Relaxed structures: La4Ni3O8

Biaxial strain was applied to La4Ni3O8 in the (100) plane. Positive strain is tensile. The atoms and the rest of the lattice relaxed, so that the only stress is the imposed one.

La4Ni3O8 (I4/mmm), spin-polarized, relaxed in PBE (VASP):
{"group": "I4/mmm", "cell": {"a": 3.969, "c": 26.322}, "sites": [["La", "4e", 0, 0, 0.2988], ["La", "4e", 0, 0, 0.4339], ["Ni", "2a", 0, 0, 0], ["Ni", "4e", 0, 0, 0.1232], ["O", "4c", 0, 0.5, 0], ["O", "4d", 0, 0.5, 0.25], ["O", "8g", 0, 0.5, 0.1259]]}

La4Ni3O8 (I4/mmm), -1% biaxial strain in the (100) plane, spin-polarized, relaxed in PBE (VASP):
{"group": "Immm", "cell": {"a": 3.93, "b": 3.998, "c": 26.059}, "sites": [["La", "4j", 0, 0.5, 0.0661], ["La", "4j", 0, 0.5, 0.2011], ["Ni", "2b", 0, 0.5, 0.5], ["Ni", "4j", 0, 0.5, 0.3769], ["O", "2a", 0, 0, 0], ["O", "2c", 0, 0, 0.5], ["O", "4i", 0, 0, 0.1257], ["O", "4i", 0, 0, 0.2492], ["O", "4i", 0, 0, 0.3736]]}

La4Ni3O8 (I4/mmm), +1% biaxial strain in the (100) plane, spin-polarized, relaxed in PBE (VASP):
{"group": "Immm", "cell": {"a": 3.943, "b": 4.009, "c": 26.585}, "sites": [["La", "4i", 0, 0, 0.2986], ["La", "4i", 0, 0, 0.4339], ["Ni", "2a", 0, 0, 0], ["Ni", "4i", 0, 0, 0.1233], ["O", "2b", 0, 0.5, 0.5], ["O", "2d", 0, 0.5, 0], ["O", "4j", 0, 0.5, 0.1261], ["O", "4j", 0, 0.5, 0.2508], ["O", "4j", 0, 0.5, 0.3748]]}

La4Ni3O8 (I4/mmm), +2% biaxial strain in the (100) plane, spin-polarized, relaxed in PBE (VASP):
{"group": "Immm", "cell": {"a": 3.919, "b": 4.049, "c": 26.848}, "sites": [["La", "4j", 0, 0.5, 0.0661], ["La", "4j", 0, 0.5, 0.2016], ["Ni", "2b", 0, 0.5, 0.5], ["Ni", "4j", 0, 0.5, 0.3766], ["O", "2a", 0, 0, 0], ["O", "2c", 0, 0, 0.5], ["O", "4i", 0, 0, 0.1243], ["O", "4i", 0, 0, 0.2485], ["O", "4i", 0, 0, 0.3736]]}

La4Ni3O8 (I4/mmm), +2% biaxial strain in the (100) plane, other dimensions held, spin-polarized, relaxed in PBE (VASP):
{"group": "Immm", "cell": {"a": 3.969, "b": 4.049, "c": 26.848}, "sites": [["La", "4j", 0, 0.5, 0.0662], ["La", "4j", 0, 0.5, 0.2017], ["Ni", "2b", 0, 0.5, 0.5], ["Ni", "4j", 0, 0.5, 0.3767], ["O", "2a", 0, 0, 0], ["O", "2c", 0, 0, 0.5], ["O", "4i", 0, 0, 0.1246], ["O", "4i", 0, 0, 0.2491], ["O", "4i", 0, 0, 0.3741]]}
